Al5In3Ga2As10 (Pm)

Al5In3Ga2As10 was built from In4GaAs5 (R3m; itself made from InAs by substitution) by replacing 62.5% of the In by Al in an ordered pattern.

Method
r2SCAN: meta-GGA DFT (VASP), gave the structure
HSE06: hybrid DFT (VASP), at the r2SCAN geometry

Computing times, on virtual CPUs of a shared Intel Xeon server
Method | k-points | One run
r2SCAN (VASP) | 5×3×1 | not given
r2SCAN (GPAW) | 5×3×1 | 11 min on 8 CPUs
LAK (VASP) | 5×3×1 | not given
HSE06 (VASP) | 3×2×1 | not given
One run is the wall time to compute the 20-atom cell from scratch, at fixed geometry with those k-points, plus any analysis of its bands, orbitals and charges, which differs between methods.

Properties
Band gap (eV): r2SCAN gives 1.03, HSE06 gives 1.47
Formation energy (eV/atom): r2SCAN gives −0.506
Volume per atom (Å³): r2SCAN gives 24.39
Harmonic-mean electron mass (m_e): r2SCAN gives 0.088

In r2SCAN the gap is direct in this ordered cell; the valence edge is mainly As p; the conduction edge is mainly Ga s and As s. The machine-learned potential PET-OMAD-S+D3(BJ) disagrees on the formation energy, giving −0.257 eV/atom. PBEsol in the program VASP disagrees on the formation energy, giving −0.321 eV/atom. The tight-binding model GFN1-xTB has no result, as it failed a test of convergence.

Stability
At 0 K, the machine-learned potential PET-OMAD-S+D3(BJ) finds no imaginary vibration in a supercell of 40 atoms. Its r2SCAN energy of mixing from In4GaAs5 and Al4GaAs5 in the Cm structure is +7 meV/atom.

Structure
The crystal is monoclinic (Pm). Its primitive cell in POSCAR format:
Al5In3Ga2As10
1.0
-2.054 3.5576 0
6.1475 3.5492 -0.0016
-2.0459 -1.1812 -16.7305
Ga As In Al
2 10 3 5
Direct
0.5 0.2467 0.2483
0 0.7511 0.2457
0 0.9996 0.0025
0.5 0.5036 0.0118
0 0.6128 0.7965
0.5 0.0886 0.8074
0 0.2132 0.5928
0.5 0.6862 0.6022
0.5 0.2827 0.3946
0 0.8132 0.3923
0.5 0.9007 0.1979
0 0.399 0.2018
0.5 0.454 0.855
0.5 0.0513 0.6505
0.5 0.6466 0.4458
0 0.9491 0.8541
0 0.5499 0.6496
0 0.1509 0.4453
0.5 0.8527 0.0516
0 0.3482 0.0544